Cubic V4Fe2C from first principles

The starting structure is that of Mo4Fe2C (Fd-3m), with Mo replaced by V.

VASP relaxed the atoms and the lattice in PBE, with PBE PAW potentials (C, V_pv, Fe_pv), a 520 eV cutoff, Gaussian smearing of 0.1 eV and 4×4×4 k-points along the computed cell's own vectors. The spins are collinear and spin–orbit coupling is left out, so no moment has an orbital part. An atom's moment is the part within a sphere round it, so the atoms' moments needn't add up to the cell's.

Computing times, on virtual CPUs of a shared server
Method | k-points | Work | Runs | Total CPU time
PBE (VASP) | 4×4×4 | 1 cell of 28 atoms, relaxed | 3 | 2.6 h
A total includes any relaxation, mostly from another method's geometry, and further runs for band edges, spin states, other properties or references, whose cells and meshes can differ.

The PBE formation energy is against the pure elements, each relaxed by the same method, and has no fitted corrections. In a test on known compounds, such values lay typically 0.05 eV per atom from measured enthalpies, and over 0.18 in one case of ten. It doesn't show whether the crystal is stable against other compounds.

The crystal is cubic, Fd-3m (No. 227, origin choice 1), with a = 10.860 Å. These and the sites are of the conventional cell, and the computed one has 28 atoms.

Element | Site | Position | Spin moment in PBE (μB)
C | 16c | 0.1250, 0.1250, 0.1250 | 0.00
V | 16d | 0.1250, 0.1250, 0.6250 | 0.00
V | 48f | 0, 0, 0.1880 | 0.00
Fe | 32e | 0.0848, 0.0848, 0.4152 | 0.00

Property | Method and value
Net spin moment of the 28-atom cell | PBE gives 0.01 μB
Formation energy | PBE gives −0.264 eV/atom
Volume | PBE gives 11.44 Å³ per atom

In PBE the state given has no atom with a moment of 0.1 μB or more, and no gap or one of under 0.1 eV. Its spins started with sizes of 2.5 μB on V and 3 μB on Fe. The crystal was relaxed from a start with parallel spins. No antiparallel start was tried, and one might keep its moments. The relaxation kept the symmetry of the atoms and their starting spins. Any distortions of under 0.02 Å were then averaged out.